Relaxed structures from a DFT study of interstitial As in LiNbO3 (R3c)

They can include metastable forms and reference structures, such as a clean host or a free molecule. Learned potentials proposed many of the starting structures, and made any amorphous part.

A periodic cell (AsLi16Nb16O48, charge +2, atomic moments summing to 0.9 μB), relaxed in r2SCAN:
81
Lattice="-5.1376 -8.8986 0 -10.2753 0 0 -5.1376 -2.9662 -9.2559" pbc="T T T"
Nb -15.439 -6.009 -8.673
Nb -12.831 -10.451 -8.566
Nb -10.209 -5.958 -8.624
Nb -17.947 -10.428 -8.509
O -14.419 -7.353 -7.774
O -11.948 -6.091 -7.772
O -14.483 -10.612 -7.66
O -12.119 -8.888 -7.714
O -9.294 -7.334 -7.702
O -6.822 -6.14 -7.696
O -14.707 -4.488 -7.663
O -9.581 -4.427 -7.73
O -11.836 -2.93 -7.661
O -6.687 -2.888 -7.669
O -9.369 -10.615 -7.642
O -17.254 -8.917 -7.612
Li -10.252 -8.958 -6.997
Li -7.707 -4.453 -6.999
Li -15.339 -8.955 -6.943
Li -12.798 -4.507 -6.925
Nb -12.811 -7.386 -6.482
Nb -7.63 -7.426 -6.363
Nb -5.034 -3.15 -6.345
Nb -10.298 -3.027 -6.268
O -16.012 -10.358 -5.358
O -8.718 -8.831 -5.398
O -13.905 -8.564 -5.383
O -11.244 -7.675 -5.357
O -13.441 -5.916 -5.372
O -8.605 -3.36 -5.429
O -13.687 -3.212 -5.36
O -10.91 -10.441 -5.303
O -16.334 -7.58 -5.323
O -8.447 -5.985 -5.325
O -11.246 -4.383 -5.349
O -6.121 -4.367 -5.35
Li -10.328 -5.997 -4.686
Li -15.341 -5.933 -4.662
Li -12.778 -1.554 -4.677
As -7.5 -1.575 -4.57
Nb -10.06 -8.907 -4.017
Li -12.808 -7.455 -3.987
Nb -7.749 -4.69 -4.031
Nb -15.438 -8.866 -3.945
Nb -12.825 -4.48 -3.923
O -11.99 -9.16 -3.233
O -7.079 -2.834 -3.236
O -6.824 -9.09 -3.062
O -11.906 -5.953 -3.06
O -4.228 -4.675 -3.062
O -12.122 -2.948 -3.053
O -4.11 -1.418 -3.052
O -9.275 -1.348 -3.062
O -14.603 -7.394 -3.036
O -9.579 -7.407 -3.016
O -6.674 -5.889 -3.045
O -9.394 -4.692 -3.022
Li -10.238 -3.002 -2.423
Li -5.155 -3.003 -2.424
Li -7.678 -7.453 -2.254
Li -12.865 -7.377 -1.909
Nb -10.261 -5.964 -1.637
Nb -5.127 -5.959 -1.61
Nb -7.715 -1.507 -1.578
Nb -2.546 -1.519 -1.64
O -6.117 -7.335 -0.756
O -11.002 -4.431 -0.756
O -5.826 -4.404 -0.796
O -8.674 -2.907 -0.786
O -3.536 -2.894 -0.758
O -11.133 -1.683 -0.759
O -6.005 -1.681 -0.82
O -13.519 -8.872 -0.717
O -8.363 -8.89 -0.738
O -11.296 -7.319 -0.698
O -13.749 -6.158 -0.671
O -8.607 -6.183 -0.738
Li -7.697 -4.518 -0.159
Li -15.41 -8.91 -0.054
Li -12.857 -4.504 -0.09
Li -5.118 -0.024 -0.047

A periodic cell (AsLi16Nb16O48, charge +5), relaxed in HSE06:
81
Lattice="-5.1376 -8.8986 0 -10.2753 0 0 -5.1376 -2.9662 -9.2559" pbc="T T T"
Li -5.14 -3.01 -9.174
Li -10.223 -2.956 -8.826
Nb -17.945 -10.448 -8.524
Nb -12.861 -10.401 -8.512
Nb -15.458 -5.998 -8.541
Nb -10.284 -5.969 -8.429
O -9.315 -10.694 -7.703
O -12.236 -8.884 -7.674
O -9.317 -7.321 -7.654
O -11.949 -6.158 -7.674
O -6.81 -6.231 -7.676
O -14.813 -4.482 -7.684
O -6.709 -2.832 -7.705
O -14.475 -10.657 -7.573
O -17.35 -8.914 -7.649
O -14.441 -7.307 -7.639
O -9.629 -4.462 -7.599
O -11.799 -2.836 -7.62
Li -10.301 -9.029 -7.157
Li -15.436 -8.969 -7.042
Li -7.658 -4.492 -7.01
Li -12.871 -4.434 -7.005
Nb -7.711 -7.515 -6.258
Nb -12.978 -7.406 -6.28
Nb -5.14 -3.052 -6.263
Nb -10.234 -2.981 -6.138
O -10.942 -10.38 -5.442
O -11.243 -7.624 -5.377
O -6.17 -4.344 -5.396
O -13.788 -3.245 -5.382
O -16.055 -10.375 -5.285
O -8.705 -8.814 -5.342
O -13.876 -8.747 -5.321
O -16.369 -7.702 -5.323
O -8.323 -5.965 -5.323
O -13.524 -5.94 -5.308
O -11.292 -4.312 -5.287
O -8.638 -3.203 -5.237
Li -15.454 -5.953 -4.725
Li -12.88 -1.57 -4.738
Li -7.69 -1.521 -4.738
Li -10.279 -5.948 -4.631
Nb -10.424 -8.861 -4.202
Nb -15.425 -8.918 -3.989
Nb -7.693 -4.627 -3.978
Nb -12.77 -4.442 -3.961
O -11.9 -9.2 -3.066
O -14.777 -7.374 -3.051
O -6.673 -5.844 -3.055
O -9.26 -1.368 -3.055
O -6.815 -9.158 -3.025
O -9.71 -7.567 -3.013
O -11.889 -5.766 -3.014
O -9.295 -4.78 -3.03
O -4.326 -4.402 -2.973
O -6.756 -3.051 -2.966
O -12.232 -2.94 -3.041
O -4.362 -1.587 -2.947
Li -12.796 -7.453 -2.387
Li -7.783 -7.416 -2.379
Li -10.289 -3.11 -2.357
As -5.138 -3.01 -2.125
Li -10.334 -8.944 -1.676
Nb -7.874 -1.513 -1.671
Nb -2.49 -1.418 -1.657
Nb -5.102 -6.117 -1.633
Nb -10.277 -5.991 -1.59
O -5.731 -4.323 -0.898
O -3.724 -2.878 -0.891
O -5.98 -1.817 -0.899
O -8.743 -2.858 -0.755
O -13.45 -8.951 -0.703
O -8.469 -8.939 -0.73
O -11.231 -7.393 -0.738
O -6.14 -7.269 -0.696
O -13.772 -6.219 -0.733
O -8.647 -6.229 -0.728
O -10.912 -4.481 -0.725
O -11.271 -1.75 -0.683
Li -12.862 -4.513 -0.111
Li -7.72 -4.498 -0.125

A periodic cell (AsLi16Nb16O48, charge +4, net moment 1 μB), relaxed in HSE06:
81
Lattice="-5.1376 -8.8986 0 -10.2753 0 0 -5.1376 -2.9662 -9.2559" pbc="T T T"
Li -5.141 -3.008 -9.18
Li -10.236 -2.958 -8.827
Nb -17.956 -10.447 -8.526
Nb -12.857 -10.409 -8.517
Nb -15.45 -5.992 -8.54
Nb -10.285 -5.971 -8.449
O -9.32 -10.689 -7.688
O -17.347 -8.915 -7.66
O -12.222 -8.89 -7.681
O -9.304 -7.316 -7.68
O -11.946 -6.17 -7.694
O -6.81 -6.218 -7.68
O -14.809 -4.48 -7.67
O -6.712 -2.835 -7.691
O -14.479 -10.655 -7.588
O -14.436 -7.306 -7.647
O -9.638 -4.459 -7.622
O -11.813 -2.847 -7.629
Li -10.286 -9.01 -7.135
Li -15.434 -8.966 -7.038
Li -12.866 -4.457 -6.99
Li -7.679 -4.486 -6.991
Nb -7.702 -7.487 -6.259
Nb -12.955 -7.43 -6.279
Nb -5.142 -3.053 -6.244
Nb -10.261 -2.988 -6.148
O -10.937 -10.391 -5.411
O -8.706 -8.801 -5.373
O -11.23 -7.631 -5.393
O -6.17 -4.337 -5.369
O -13.8 -3.248 -5.351
O -16.074 -10.378 -5.294
O -13.866 -8.765 -5.332
O -16.36 -7.686 -5.334
O -8.344 -5.964 -5.347
O -13.501 -5.949 -5.336
O -11.292 -4.332 -5.312
O -8.655 -3.221 -5.278
Li -15.429 -5.938 -4.689
Li -12.901 -1.56 -4.699
Li -7.691 -1.552 -4.701
Li -10.281 -5.959 -4.639
Nb -10.383 -8.865 -4.178
Nb -15.426 -8.922 -3.994
Nb -7.717 -4.599 -3.953
Nb -12.774 -4.475 -3.944
O -11.881 -9.196 -3.059
O -9.282 -1.359 -3.052
O -6.793 -9.139 -3.023
O -9.704 -7.522 -3.018
O -14.773 -7.409 -3.042
O -11.867 -5.798 -3.016
O -6.692 -5.837 -3.049
O -9.337 -4.782 -3.035
O -4.245 -4.612 -3.006
O -12.237 -2.954 -3.034
O -6.992 -3.029 -2.998
O -4.241 -1.399 -2.982
Li -12.796 -7.467 -2.38
Li -7.771 -7.408 -2.37
Li -10.299 -3.098 -2.35
As -5.126 -3.005 -2.15
Li -10.311 -8.93 -1.672
Nb -7.875 -1.52 -1.674
Nb -2.493 -1.407 -1.664
Nb -5.095 -6.114 -1.641
Nb -10.279 -5.986 -1.59
O -5.734 -4.35 -0.886
O -3.695 -2.863 -0.887
O -5.996 -1.789 -0.892
O -13.464 -8.937 -0.711
O -8.46 -8.925 -0.72
O -11.228 -7.396 -0.736
O -6.147 -7.285 -0.704
O -13.772 -6.225 -0.722
O -8.647 -6.219 -0.724
O -10.919 -4.475 -0.721
O -8.748 -2.853 -0.739
O -11.256 -1.743 -0.688
Li -12.862 -4.51 -0.099
Li -7.715 -4.499 -0.112

A periodic cell (AsLi16Nb16O48, charge +3), relaxed in HSE06:
81
Lattice="-5.1376 -8.8986 0 -10.2753 0 0 -5.1376 -2.9662 -9.2559" pbc="T T T"
Nb -18.026 -10.341 -8.571
Nb -15.497 -6.006 -8.636
Nb -12.91 -10.322 -8.546
Nb -10.321 -5.916 -8.499
O -14.527 -10.579 -7.662
O -9.4 -10.548 -7.696
O -17.375 -8.825 -7.669
O -14.468 -7.197 -7.704
O -11.98 -6.11 -7.659
O -6.825 -6.113 -7.656
O -14.753 -4.415 -7.746
O -9.724 -4.37 -7.69
O -11.915 -2.752 -7.677
O -6.744 -2.768 -7.69
O -12.281 -8.832 -7.638
O -9.333 -7.234 -7.642
Li -10.356 -8.885 -7.017
Li -7.815 -4.372 -7.046
Li -15.398 -8.892 -6.943
Li -12.826 -4.442 -6.947
Nb -5.111 -3.119 -6.516
Nb -7.696 -7.411 -6.332
Nb -10.361 -2.924 -6.261
Nb -12.888 -7.323 -6.239
O -8.746 -8.747 -5.368
O -14.039 -8.492 -5.374
O -13.516 -5.809 -5.355
O -11.39 -4.225 -5.365
O -6.155 -4.215 -5.391
O -8.755 -3.358 -5.424
O -10.897 -10.406 -5.267
O -16.051 -10.301 -5.346
O -11.274 -7.659 -5.328
O -16.457 -7.58 -5.317
O -8.419 -5.936 -5.336
O -13.895 -3.144 -5.346
Li -10.429 -5.891 -4.703
Li -5.144 -5.891 -4.665
Li -12.815 -1.523 -4.69
As -7.465 -1.477 -4.554
Nb -10.093 -8.822 -3.992
Nb -7.854 -4.603 -4.027
Li -5.113 -3.005 -3.989
Nb -15.484 -8.824 -3.908
Nb -12.865 -4.409 -3.917
O -7.091 -2.815 -3.288
O -11.975 -9.2 -3.225
O -4.291 -4.524 -3.056
O -6.846 -9.08 -3.043
O -9.658 -7.353 -2.999
O -14.846 -7.304 -3.029
O -11.887 -5.736 -3.042
O -6.753 -5.699 -3.039
O -9.401 -4.644 -3.028
O -12.254 -2.881 -3.048
O -4.233 -1.357 -3.029
O -9.305 -1.239 -3.028
Li -12.904 -7.382 -2.418
Li -10.326 -2.918 -2.424
Li -7.701 -7.389 -2.249
Li -5.105 -2.907 -1.891
Nb -10.337 -5.925 -1.599
Nb -5.179 -5.871 -1.606
Nb -7.79 -1.452 -1.553
Nb -2.599 -1.446 -1.595
O -11.345 -7.234 -0.751
O -8.751 -2.81 -0.775
O -13.535 -8.821 -0.742
O -8.372 -8.821 -0.739
O -6.206 -7.16 -0.736
O -13.825 -6.102 -0.734
O -8.718 -6.114 -0.702
O -10.996 -4.38 -0.724
O -5.813 -4.339 -0.721
O -3.616 -2.745 -0.685
O -11.242 -1.663 -0.731
O -6.136 -1.673 -0.743
Li -5.222 -8.825 -0.212
Li -2.672 -4.415 -0.108
Li -10.3 -8.891 -0.042
Li -7.728 -4.425 -0.031

A periodic cell (AsLi16Nb16O48, charge +2, net moment 1 μB), relaxed in HSE06:
81
Lattice="-5.1376 -8.8986 0 -10.2753 0 0 -5.1376 -2.9662 -9.2559" pbc="T T T"
Nb -15.479 -6.006 -8.659
Nb -17.973 -10.356 -8.624
Nb -12.913 -10.319 -8.541
Nb -10.317 -5.911 -8.497
O -14.534 -10.573 -7.659
O -9.411 -10.572 -7.703
O -14.453 -7.208 -7.712
O -11.977 -6.105 -7.656
O -6.825 -6.126 -7.686
O -14.777 -4.431 -7.691
O -9.705 -4.377 -7.681
O -11.907 -2.784 -7.69
O -6.761 -2.77 -7.683
O -17.395 -8.877 -7.646
O -12.269 -8.837 -7.63
O -9.342 -7.241 -7.644
Li -10.325 -8.883 -7.007
Li -7.785 -4.382 -7.03
Li -15.401 -8.884 -6.945
Li -12.839 -4.447 -6.938
Nb -5.087 -3.059 -6.54
Nb -7.663 -7.395 -6.385
Nb -10.374 -2.925 -6.261
Nb -12.89 -7.322 -6.236
O -14.032 -8.502 -5.373
O -13.527 -5.81 -5.353
O -11.397 -4.232 -5.364
O -6.187 -4.193 -5.368
O -8.781 -3.336 -5.407
O -16.068 -10.305 -5.345
O -8.773 -8.738 -5.33
O -16.44 -7.587 -5.317
O -11.285 -7.645 -5.319
O -8.426 -5.922 -5.317
O -13.898 -3.145 -5.333
O -10.904 -10.398 -5.247
Li -10.4 -5.887 -4.69
Li -5.159 -5.878 -4.694
Li -12.832 -1.507 -4.699
As -7.479 -1.468 -4.528
Nb -7.818 -4.624 -4.081
Nb -10.078 -8.834 -4.002
Li -5.145 -3.023 -4.006
Nb -15.499 -8.81 -3.914
Nb -12.872 -4.409 -3.916
O -12.002 -9.18 -3.213
O -7.101 -2.787 -3.248
O -6.853 -9.074 -3.036
O -9.666 -7.362 -2.981
O -14.841 -7.308 -3.023
O -11.905 -5.742 -3.043
O -6.737 -5.708 -3.034
O -9.403 -4.658 -3.021
O -4.293 -4.521 -3.048
O -12.246 -2.886 -3.044
O -4.229 -1.372 -3.01
O -9.322 -1.239 -3.038
Li -10.305 -2.931 -2.451
Li -12.894 -7.395 -2.433
Li -7.71 -7.379 -2.255
Li -5.107 -2.899 -1.902
Nb -10.299 -5.891 -1.648
Nb -5.19 -5.868 -1.607
Nb -7.776 -1.462 -1.567
Nb -2.601 -1.447 -1.596
O -13.549 -8.836 -0.755
O -8.744 -2.815 -0.779
O -8.373 -8.828 -0.731
O -11.351 -7.205 -0.73
O -6.208 -7.164 -0.73
O -13.837 -6.098 -0.73
O -8.706 -6.121 -0.698
O -10.999 -4.384 -0.733
O -5.82 -4.335 -0.719
O -3.613 -2.751 -0.682
O -11.238 -1.654 -0.734
O -6.131 -1.667 -0.731
Li -5.216 -8.815 -0.218
Li -2.653 -4.422 -0.12
Li -10.296 -8.874 -0.049
Li -7.731 -4.428 -0.027

A periodic cell (AsLi16Nb16O48, charge +1), relaxed in HSE06:
81
Lattice="-5.1376 -8.8986 0 -10.2753 0 0 -5.1376 -2.9662 -9.2559" pbc="T T T"
Nb -17.942 -10.389 -8.58
Nb -15.433 -6.06 -8.592
Nb -12.854 -10.37 -8.548
Nb -10.263 -5.931 -8.484
O -14.48 -10.595 -7.653
O -9.341 -10.578 -7.653
O -17.338 -8.871 -7.652
O -12.192 -8.861 -7.668
O -9.264 -7.29 -7.682
O -6.758 -6.183 -7.68
O -14.644 -4.475 -7.741
O -9.635 -4.41 -7.655
O -11.837 -2.803 -7.663
O -6.663 -2.781 -7.721
O -14.414 -7.29 -7.637
O -11.887 -6.189 -7.627
Li -10.261 -8.889 -7.065
Li -7.664 -4.448 -7.062
Li -15.411 -8.921 -6.912
Li -12.737 -4.553 -6.916
Nb -5.012 -3.179 -6.514
Nb -7.737 -7.523 -6.253
Nb -12.859 -7.471 -6.225
Nb -10.298 -2.953 -6.241
O -6.092 -4.469 -5.689
O -8.758 -8.816 -5.369
O -16.392 -7.631 -5.353
O -8.452 -5.982 -5.413
O -13.425 -5.936 -5.366
O -11.285 -4.3 -5.369
O -8.637 -3.229 -5.428
O -16.048 -10.362 -5.319
O -13.891 -8.75 -5.333
O -11.216 -7.771 -5.338
O -13.813 -3.239 -5.332
O -5.927 -1.816 -5.068
Li -13.082 -10.387 -4.658
Li -15.367 -5.964 -4.722
Li -10.386 -5.998 -4.676
Li -2.614 -1.531 -4.612
Nb -7.825 -4.634 -4.096
Nb -15.452 -8.854 -3.886
Nb -10.264 -8.876 -3.864
Nb -12.786 -4.448 -3.914
As -5.963 -3.042 -3.724
O -11.836 -5.811 -3.056
O -11.883 -9.129 -2.965
O -6.813 -9.066 -3.009
O -9.623 -7.387 -3.007
O -14.801 -7.337 -3.036
O -6.735 -5.717 -3.047
O -4.116 -4.77 -3.037
O -9.443 -4.714 -3.004
O -12.197 -2.927 -3.011
O -7.612 -2.794 -3.033
O -4.068 -1.238 -2.963
O -9.389 -1.182 -2.903
Li -10.205 -2.957 -2.378
Li -12.829 -7.405 -2.326
Li -7.685 -7.395 -2.267
Li -4.786 -2.806 -1.847
Nb -10.246 -5.898 -1.645
Nb -5.122 -5.907 -1.612
Nb -2.482 -1.427 -1.572
Nb -7.731 -1.461 -1.503
O -5.715 -4.337 -0.762
O -13.534 -8.82 -0.694
O -8.32 -8.832 -0.695
O -11.318 -7.223 -0.724
O -6.166 -7.198 -0.75
O -13.801 -6.134 -0.686
O -8.657 -6.143 -0.703
O -10.942 -4.402 -0.702
O -8.684 -2.823 -0.672
O -11.148 -1.667 -0.689
O -6.06 -1.702 -0.675
O -3.474 -2.737 -0.628
Li -15.426 -8.826 -0.178
Li -10.254 -8.878 -0.025
Li -7.643 -4.45 -0.032
Li -2.595 -4.444 -0.011

A periodic cell (AsLi16Nb16O48, net moment 1 μB), relaxed in HSE06:
81
Lattice="-5.1376 -8.8986 0 -10.2753 0 0 -5.1376 -2.9662 -9.2559" pbc="T T T"
Li -10.245 -2.96 -9.225
Nb -12.663 -10.679 -8.596
Nb -17.944 -10.342 -8.562
Nb -15.373 -5.984 -8.576
Nb -10.235 -5.938 -8.528
O -6.548 -3.3 -8.129
O -9.344 -10.59 -7.75
O -14.348 -7.28 -7.716
O -6.714 -6.166 -7.662
O -14.611 -4.486 -7.695
O -11.842 -2.78 -7.664
O -17.317 -8.868 -7.608
O -9.234 -7.246 -7.647
O -11.891 -6.197 -7.641
O -9.631 -4.453 -7.629
O -14.42 -10.692 -7.544
O -12.087 -8.975 -7.381
Li -15.295 -8.927 -6.979
Li -10.035 -8.87 -6.962
Li -7.694 -4.555 -6.991
Li -12.771 -4.401 -6.915
Nb -5.101 -3.08 -6.481
Nb -7.667 -7.381 -6.2
Nb -12.847 -7.288 -6.18
Nb -10.308 -2.886 -6.242
As -12.222 -10.27 -6.075
O -10.535 -10.208 -5.413
O -11.331 -4.282 -5.382
O -6.208 -4.153 -5.41
O -13.791 -3.203 -5.39
O -16.063 -10.292 -5.317
O -8.65 -8.638 -5.282
O -14.01 -8.507 -5.347
O -16.367 -7.508 -5.251
O -13.55 -5.824 -5.336
O -8.333 -5.847 -5.348
O -11.265 -7.565 -5.215
O -8.787 -3.242 -5.202
Li -2.634 -1.517 -4.701
Li -10.304 -5.847 -4.607
Li -5.139 -5.841 -4.591
Li -8.151 -1.739 -4.133
Nb -12.833 -4.403 -3.957
Nb -15.453 -8.804 -3.878
Nb -7.719 -4.474 -3.905
Nb -10.251 -8.854 -3.845
O -12.216 -2.861 -3.099
O -11.894 -9.132 -3.003
O -6.792 -9.044 -2.988
O -14.753 -7.333 -2.977
O -9.582 -7.349 -2.983
O -11.832 -5.694 -3.029
O -6.677 -5.738 -3.029
O -9.318 -4.683 -2.968
O -4.206 -4.629 -3.032
O -7.117 -2.897 -3.036
O -4.153 -1.312 -3.009
O -9.341 -1.225 -2.939
Li -5.145 -2.967 -2.377
Li -12.805 -7.373 -2.345
Li -7.667 -7.391 -2.292
Li -10.301 -2.95 -2.342
Nb -10.204 -5.956 -1.554
Nb -5.08 -5.876 -1.591
Nb -2.555 -1.538 -1.633
Nb -7.668 -1.474 -1.534
O -11.166 -1.835 -0.851
O -8.366 -8.92 -0.756
O -13.461 -8.846 -0.715
O -11.27 -7.265 -0.714
O -6.061 -7.203 -0.7
O -13.721 -6.088 -0.703
O -10.875 -4.445 -0.677
O -5.793 -4.398 -0.707
O -8.661 -2.82 -0.726
O -3.564 -2.827 -0.709
O -6.045 -1.676 -0.667
O -8.621 -6.201 -0.635
Li -15.377 -8.962 -0.265
Li -7.704 -4.476 -0.032
Li -12.806 -4.426 -0.003

A periodic cell (AsLi16Nb16O48, charge -1), relaxed in HSE06:
81
Lattice="-5.1376 -8.8986 0 -10.2753 0 0 -5.1376 -2.9662 -9.2559" pbc="T T T"
Nb -18.007 -10.375 -8.586
Nb -12.752 -10.352 -8.607
Nb -15.445 -5.865 -8.606
Nb -10.244 -5.935 -8.61
Li -15.378 -8.824 -7.795
O -12.159 -8.788 -7.831
O -9.353 -10.579 -7.709
O -17.331 -8.854 -7.694
O -9.257 -7.228 -7.682
O -14.388 -7.136 -7.749
O -11.899 -6.094 -7.706
O -6.772 -6.124 -7.668
O -9.674 -4.39 -7.721
O -14.786 -4.344 -7.723
O -11.867 -2.797 -7.687
O -14.468 -10.53 -7.593
O -6.724 -2.777 -7.644
Li -10.296 -8.856 -6.973
Li -12.869 -4.427 -6.979
Li -7.783 -4.41 -6.93
Nb -7.669 -7.435 -6.262
Nb -12.82 -7.24 -6.282
Nb -5.109 -2.993 -6.263
Nb -10.38 -3.007 -6.224
As -13.707 -9.462 -5.772
O -13.584 -5.682 -5.487
O -10.789 -10.323 -5.403
O -8.666 -8.732 -5.366
O -11.148 -7.611 -5.435
O -8.34 -5.938 -5.354
O -11.326 -4.378 -5.374
O -8.734 -3.348 -5.375
O -13.774 -3.122 -5.356
O -16.351 -7.589 -5.318
O -6.16 -4.225 -5.331
O -16.229 -10.525 -5.249
Li -10.28 -5.956 -4.717
Li -5.145 -5.89 -4.657
Li -2.625 -1.486 -4.599
O -13.593 -8.014 -4.524
Li -7.179 -1.846 -4.442
Nb -15.396 -8.901 -4.006
Nb -10.242 -8.871 -3.982
Nb -12.875 -4.468 -3.959
Nb -7.791 -4.512 -3.914
O -11.851 -9.243 -3.088
O -6.864 -9.175 -3.052
O -9.663 -7.36 -3.056
O -11.926 -5.814 -3.063
O -4.264 -4.703 -3.069
O -4.159 -1.309 -3.067
O -6.815 -5.771 -3.005
O -9.437 -4.668 -3.048
O -12.259 -2.992 -3.023
O -7.121 -2.994 -3.017
O -9.339 -1.277 -2.964
Li -12.962 -7.527 -2.782
O -15.047 -7.383 -2.81
Li -7.66 -7.444 -2.391
Li -10.309 -2.928 -2.371
Li -5.159 -2.976 -2.297
Nb -2.584 -1.405 -1.674
Nb -10.339 -5.935 -1.637
Nb -5.114 -5.921 -1.629
Nb -7.741 -1.471 -1.623
O -5.817 -4.375 -0.751
O -8.746 -2.787 -0.762
O -3.618 -2.777 -0.774
O -13.483 -8.832 -0.748
O -8.381 -8.847 -0.722
O -11.278 -7.243 -0.694
O -6.206 -7.225 -0.694
O -13.807 -6.091 -0.668
O -8.756 -6.132 -0.681
O -10.958 -4.428 -0.705
O -11.235 -1.682 -0.746
O -6.111 -1.68 -0.742
Li -15.4 -8.873 -0.086
Li -7.695 -4.415 -0.028
Li -2.603 -4.4 -0.036
Li -5.159 -0.04 -0.009

A periodic cell (AsLi16Nb16O48, charge +2, net moment 1 μB), relaxed in HSE06:
81
Lattice="-5.1376 -8.8986 0 -10.2753 0 0 -5.1376 -2.9662 -9.2559" pbc="T T T"
Nb -15.534 -5.984 -8.665
Nb -18.035 -10.341 -8.574
Nb -12.911 -10.324 -8.549
Nb -10.311 -5.92 -8.499
O -14.762 -4.395 -7.756
O -14.53 -10.578 -7.661
O -9.399 -10.527 -7.681
O -17.355 -8.82 -7.699
O -14.466 -7.176 -7.729
O -11.981 -6.107 -7.672
O -6.828 -6.106 -7.675
O -9.724 -4.369 -7.69
O -11.92 -2.751 -7.679
O -6.749 -2.765 -7.685
O -12.28 -8.834 -7.648
O -9.335 -7.238 -7.638
Li -15.385 -8.863 -6.958
Li -10.358 -8.871 -6.988
Li -12.834 -4.445 -6.957
Li -7.815 -4.393 -7.043
Nb -5.107 -3.116 -6.512
Nb -7.7 -7.464 -6.306
Nb -12.898 -7.313 -6.258
Nb -10.37 -2.923 -6.261
O -8.683 -8.766 -5.403
O -14.032 -8.514 -5.391
O -13.531 -5.807 -5.366
O -11.388 -4.242 -5.379
O -6.154 -4.205 -5.391
O -8.763 -3.359 -5.424
O -16.064 -10.306 -5.347
O -16.413 -7.557 -5.324
O -11.29 -7.635 -5.348
O -8.406 -5.942 -5.336
O -13.888 -3.145 -5.35
O -10.885 -10.391 -5.249
Li -10.416 -5.905 -4.706
Li -5.147 -5.89 -4.678
Li -12.839 -1.512 -4.646
As -7.471 -1.476 -4.534
Nb -10.123 -8.788 -3.999
Nb -7.859 -4.611 -4.03
Li -5.081 -2.969 -3.976
Nb -15.486 -8.813 -3.919
Nb -12.856 -4.419 -3.92
O -7.089 -2.829 -3.288
O -12.024 -9.224 -3.179
O -4.285 -4.533 -3.057
O -12.216 -2.918 -3.056
O -6.836 -9.07 -3.046
O -14.835 -7.304 -3.025
O -9.645 -7.315 -3.003
O -11.893 -5.76 -3.048
O -6.754 -5.706 -3.04
O -9.404 -4.633 -3.031
O -4.159 -1.432 -2.988
O -9.313 -1.242 -3.039
Li -12.906 -7.399 -2.426
Li -10.326 -2.895 -2.391
Li -7.71 -7.392 -2.261
Li -5.099 -2.885 -1.893
Nb -10.336 -5.939 -1.607
Nb -5.183 -5.869 -1.611
Nb -2.674 -1.449 -1.641
Nb -7.785 -1.438 -1.546
O -11.347 -7.245 -0.754
O -8.751 -2.814 -0.805
O -11.25 -1.699 -0.762
O -13.555 -8.816 -0.729
O -8.375 -8.821 -0.734
O -6.206 -7.165 -0.74
O -13.829 -6.098 -0.73
O -8.72 -6.113 -0.698
O -11.003 -4.398 -0.735
O -5.82 -4.342 -0.725
O -3.621 -2.767 -0.663
O -6.136 -1.666 -0.731
Li -5.256 -8.867 -0.237
Li -2.665 -4.414 -0.085
Li -10.302 -8.893 -0.034
Li -7.755 -4.408 -0.028

A periodic cell (AsLi16Nb16O48, charge +5), relaxed in DD-RSH-CAM:
81
Lattice="-5.1376 -8.8986 0 -10.2753 0 0 -5.1376 -2.9662 -9.2559" pbc="T T T"
Li -5.143 -3.009 -9.171
Li -10.215 -2.946 -8.817
Nb -17.947 -10.452 -8.524
Nb -12.86 -10.397 -8.508
Nb -15.462 -5.997 -8.543
Nb -10.286 -5.97 -8.422
O -9.304 -10.708 -7.705
O -12.258 -8.888 -7.666
O -6.793 -6.251 -7.67
O -11.936 -6.174 -7.668
O -14.837 -4.482 -7.685
O -6.7 -2.812 -7.707
O -14.463 -10.672 -7.573
O -17.373 -8.916 -7.646
O -14.43 -7.285 -7.634
O -9.309 -7.301 -7.646
O -9.649 -4.461 -7.601
O -11.79 -2.813 -7.622
Li -10.305 -9.031 -7.165
Li -15.438 -8.969 -7.051
Li -7.652 -4.493 -7.018
Li -12.871 -4.425 -7.013
Nb -12.981 -7.401 -6.273
Nb -5.14 -3.048 -6.264
Nb -7.709 -7.517 -6.249
Nb -10.231 -2.979 -6.138
O -10.922 -10.382 -5.433
O -11.254 -7.647 -5.361
O -6.172 -4.324 -5.395
O -13.802 -3.255 -5.384
O -16.028 -10.376 -5.279
O -8.716 -8.796 -5.331
O -13.888 -8.722 -5.316
O -16.383 -7.726 -5.316
O -8.298 -5.967 -5.319
O -13.509 -5.94 -5.306
O -11.301 -4.287 -5.282
O -8.649 -3.217 -5.235
Li -12.834 -10.419 -4.758
Li -12.873 -1.569 -4.761
Li -15.458 -5.959 -4.745
Li -10.28 -5.939 -4.639
Nb -10.434 -8.869 -4.199
Nb -15.427 -8.92 -3.982
Nb -7.682 -4.632 -3.982
Nb -12.775 -4.428 -3.963
O -11.887 -9.211 -3.066
O -6.666 -5.831 -3.06
O -9.248 -1.346 -3.053
O -6.8 -9.176 -3.019
O -9.729 -7.585 -3.011
O -14.799 -7.379 -3.047
O -11.886 -5.74 -3.016
O -9.272 -4.796 -3.031
O -4.319 -4.39 -2.96
O -6.747 -3.066 -2.955
O -12.246 -2.942 -3.046
O -4.374 -1.595 -2.927
Li -12.795 -7.445 -2.397
Li -7.788 -7.419 -2.389
Li -10.286 -3.115 -2.364
As -5.138 -3.015 -2.119
Li -10.339 -8.946 -1.672
Nb -7.868 -1.511 -1.68
Nb -2.496 -1.426 -1.665
Nb -5.103 -6.116 -1.643
Nb -10.274 -5.994 -1.592
O -5.712 -4.325 -0.9
O -3.736 -2.863 -0.888
O -5.989 -1.838 -0.906
O -8.751 -2.835 -0.762
O -13.422 -8.963 -0.702
O -8.452 -8.946 -0.739
O -11.239 -7.374 -0.741
O -6.147 -7.237 -0.693
O -13.788 -6.235 -0.738
O -8.659 -6.245 -0.725
O -10.888 -4.489 -0.723
O -11.3 -1.775 -0.678
Li -12.859 -4.523 -0.118
Li -7.728 -4.494 -0.134
